Relaxed structures: AgCuZn4

Biaxial strain was applied to AgCuZn4 in the (100) plane. Positive strain is tensile. Indices refer to the conventional cell of the ordered crystal (C2/m). The atoms and the rest of the lattice relaxed, so that the only stress is the imposed one.

AgCuZn4 (C2/m), relaxed in r2SCAN:
{"group": "C2/m", "cell": {"a": 8.956, "b": 3.413, "c": 5.786, "beta": 108.49}, "sites": [["Ag", "2a", 0, 0, 0], ["Cu", "2c", 0, 0, 0.5], ["Zn", "4i", 0.1646, 0.5, 0.3464], ["Zn", "4i", 0.1672, 0.5, 0.8191]]}

AgCuZn4 (C2/m), relaxed in PBEsol:
{"group": "C2/m", "cell": {"a": 8.809, "b": 3.479, "c": 5.686, "beta": 108.61}, "sites": [["Ag", "2a", 0, 0, 0], ["Cu", "2c", 0, 0, 0.5], ["Zn", "4i", 0.1657, 0.5, 0.3452], ["Zn", "4i", 0.1663, 0.5, 0.8201]]}

AgCuZn4 (C2/m), relaxed in HSE06 (doubtful: it relaxed to a cell whose proportions differ from the given one's by over 8%):
{"group": "C2/m", "cell": {"a": 9.468, "b": 3.168, "c": 6.157, "beta": 108.82}, "sites": [["Ag", "2a", 0, 0, 0], ["Cu", "2c", 0, 0, 0.5], ["Zn", "4i", 0.1599, 0.5, 0.3478], ["Zn", "4i", 0.1692, 0.5, 0.8177]]}

AgCuZn4 (C2/m), -1.5% biaxial strain in the (100) plane, relaxed in r2SCAN:
{"group": "C2/m", "cell": {"a": 9.136, "b": 3.358, "c": 5.702, "beta": 108.13}, "sites": [["Ag", "2a", 0, 0, 0], ["Cu", "2c", 0, 0, 0.5], ["Zn", "4i", 0.1641, 0.5, 0.3463], ["Zn", "4i", 0.168, 0.5, 0.8202]]}

AgCuZn4 (C2/m), -1.5% biaxial strain in the (100) plane, relaxed in PBEsol:
{"group": "C2/m", "cell": {"a": 8.931, "b": 3.425, "c": 5.603, "beta": 108.09}, "sites": [["Ag", "2a", 0, 0, 0], ["Cu", "2c", 0, 0, 0.5], ["Zn", "4i", 0.1653, 0.5, 0.345], ["Zn", "4i", 0.1674, 0.5, 0.8212]]}

AgCuZn4 (C2/m), -1.5% biaxial strain in the (100) plane, relaxed in r2SCAN+D3(BJ):
{"group": "C2/m", "cell": {"a": 9.071, "b": 3.327, "c": 5.66, "beta": 108.13}, "sites": [["Ag", "2a", 0, 0, 0], ["Cu", "2c", 0, 0, 0.5], ["Zn", "4i", 0.1644, 0.5, 0.3463], ["Zn", "4i", 0.1684, 0.5, 0.8206]]}

AgCuZn4 (C2/m), -1.5% biaxial strain in the (100) plane, relaxed in HSE06 (doubtful: it relaxed to a cell whose proportions differ from the given one's by over 8%):
{"group": "C2/m", "cell": {"a": 9.645, "b": 3.119, "c": 6.067, "beta": 108.32}, "sites": [["Ag", "2a", 0, 0, 0], ["Cu", "2c", 0, 0, 0.5], ["Zn", "4i", 0.1602, 0.5, 0.3475], ["Zn", "4i", 0.1691, 0.5, 0.8184]]}

AgCuZn4 (C2/m), -3% biaxial strain in the (100) plane, relaxed in r2SCAN:
{"group": "C2/m", "cell": {"a": 9.324, "b": 3.307, "c": 5.615, "beta": 107.64}, "sites": [["Ag", "2a", 0, 0, 0], ["Cu", "2c", 0, 0, 0.5], ["Zn", "4i", 0.164, 0.5, 0.3459], ["Zn", "4i", 0.1684, 0.5, 0.8213]]}

AgCuZn4 (C2/m), -3% biaxial strain in the (100) plane, relaxed in PBEsol:
{"group": "C2/m", "cell": {"a": 9.12, "b": 3.373, "c": 5.517, "beta": 107.64}, "sites": [["Ag", "2a", 0, 0, 0], ["Cu", "2c", 0, 0, 0.5], ["Zn", "4i", 0.165, 0.5, 0.3448], ["Zn", "4i", 0.1678, 0.5, 0.822]]}

AgCuZn4 (C2/m), -3% biaxial strain in the (100) plane, relaxed in r2SCAN+D3(BJ):
{"group": "C2/m", "cell": {"a": 9.255, "b": 3.276, "c": 5.573, "beta": 107.65}, "sites": [["Ag", "2a", 0, 0, 0], ["Cu", "2c", 0, 0, 0.5], ["Zn", "4i", 0.1644, 0.5, 0.3458], ["Zn", "4i", 0.1687, 0.5, 0.8217]]}

AgCuZn4 (C2/m), -3% biaxial strain in the (100) plane, relaxed in HSE06 (doubtful: it relaxed to a cell whose proportions differ from the given one's by over 8%):
{"group": "C2/m", "cell": {"a": 9.912, "b": 3.071, "c": 5.975, "beta": 107.65}, "sites": [["Ag", "2a", 0, 0, 0], ["Cu", "2c", 0, 0, 0.5], ["Zn", "4i", 0.1606, 0.5, 0.3475], ["Zn", "4i", 0.1691, 0.5, 0.8192]]}

AgCuZn4 (C2/m), -4.5% biaxial strain in the (100) plane, relaxed in r2SCAN:
{"group": "C2/m", "cell": {"a": 9.538, "b": 3.256, "c": 5.528, "beta": 106.93}, "sites": [["Ag", "2a", 0, 0, 0], ["Cu", "2c", 0, 0, 0.5], ["Zn", "4i", 0.1645, 0.5, 0.3451], ["Zn", "4i", 0.1685, 0.5, 0.8223]]}

AgCuZn4 (C2/m), -4.5% biaxial strain in the (100) plane, relaxed in PBEsol:
{"group": "C2/m", "cell": {"a": 9.362, "b": 3.321, "c": 5.432, "beta": 107.02}, "sites": [["Ag", "2a", 0, 0, 0], ["Cu", "2c", 0, 0, 0.5], ["Zn", "4i", 0.165, 0.5, 0.3442], ["Zn", "4i", 0.168, 0.5, 0.823]]}

AgCuZn4 (C2/m), -4.5% biaxial strain in the (100) plane, relaxed in r2SCAN+D3(BJ):
{"group": "C2/m", "cell": {"a": 9.469, "b": 3.226, "c": 5.487, "beta": 106.92}, "sites": [["Ag", "2a", 0, 0, 0], ["Cu", "2c", 0, 0, 0.5], ["Zn", "4i", 0.1646, 0.5, 0.3451], ["Zn", "4i", 0.1691, 0.5, 0.8229]]}

AgCuZn4 (C2/m), -4.5% biaxial strain in the (100) plane, relaxed in HSE06 (doubtful: it relaxed to a cell whose proportions differ from the given one's by over 8%):
{"group": "C2/m", "cell": {"a": 10.178, "b": 3.024, "c": 5.883, "beta": 106.93}, "sites": [["Ag", "2a", 0, 0, 0], ["Cu", "2c", 0, 0, 0.5], ["Zn", "4i", 0.1614, 0.5, 0.3468], ["Zn", "4i", 0.1691, 0.5, 0.8202]]}

AgCuZn4 (C2/m), -4.5% biaxial strain in the (100) plane, other dimensions held, relaxed in r2SCAN:
{"group": "C2/m", "cell": {"a": 8.921, "b": 3.256, "c": 5.528, "beta": 107.7}, "sites": [["Ag", "2a", 0, 0, 0], ["Cu", "2c", 0, 0, 0.5], ["Zn", "4i", 0.1651, 0.5, 0.3459], ["Zn", "4i", 0.1691, 0.5, 0.8216]]}

AgCuZn4 (C2/m), -4.5% biaxial strain in the (100) plane, other dimensions held, relaxed in PBEsol:
{"group": "C2/m", "cell": {"a": 8.769, "b": 3.321, "c": 5.432, "beta": 107.8}, "sites": [["Ag", "2a", 0, 0, 0], ["Cu", "2c", 0, 0, 0.5], ["Zn", "4i", 0.1662, 0.5, 0.3449], ["Zn", "4i", 0.1685, 0.5, 0.8226]]}

AgCuZn4 (C2/m), -4.5% biaxial strain in the (100) plane, other dimensions held, relaxed in r2SCAN+D3(BJ):
{"group": "C2/m", "cell": {"a": 8.858, "b": 3.226, "c": 5.487, "beta": 107.66}, "sites": [["Ag", "2a", 0, 0, 0], ["Cu", "2c", 0, 0, 0.5], ["Zn", "4i", 0.1654, 0.5, 0.346], ["Zn", "4i", 0.1694, 0.5, 0.8218]]}

AgCuZn4 (C2/m), -4.5% biaxial strain in the (100) plane, other dimensions held, relaxed in HSE06 (doubtful: it relaxed to a cell whose proportions differ from the given one's by over 8%):
{"group": "C2/m", "cell": {"a": 9.428, "b": 3.024, "c": 5.883, "beta": 108.01}, "sites": [["Ag", "2a", 0, 0, 0], ["Cu", "2c", 0, 0, 0.5], ["Zn", "4i", 0.1615, 0.5, 0.3475], ["Zn", "4i", 0.1702, 0.5, 0.8196]]}
